Relaxed structures: Ti2FeIr2CuGa2

The Cu and Ir atoms of Ti2FeIr2CuGa2 were arranged in different patterns on the sites that they share. All patterns used one cell of 16 atoms with 6 of these sites, and the atoms and the lattice relaxed.

Ti2FeIr2CuGa2 (P-4m2), P-4m2 order with 100% unlike pairs, spin-polarized, relaxed in PBEsol (GPAW):
{"group": "P-4m2", "cell": {"a": 4.225, "c": 6.043}, "sites": [["Cu", "1c", 0.5, 0.5, 0.5], ["Fe", "1a", 0, 0, 0], ["Ga", "2g", 0, 0.5, 0.2514], ["Ir", "1b", 0.5, 0.5, 0], ["Ir", "1d", 0, 0, 0.5], ["Ti", "2g", 0, 0.5, 0.7563]]}

Ti2FeIr2CuGa2 (P-4m2), P-4m2 order with 67% unlike pairs, spin-polarized, relaxed in PBEsol (GPAW):
{"group": "P-4m2", "cell": {"a": 4.299, "c": 5.871}, "sites": [["Cu", "1d", 0, 0, 0.5], ["Fe", "1a", 0, 0, 0], ["Ga", "2g", 0, 0.5, 0.2503], ["Ir", "1b", 0.5, 0.5, 0], ["Ir", "1c", 0.5, 0.5, 0.5], ["Ti", "2g", 0, 0.5, 0.7563]]}
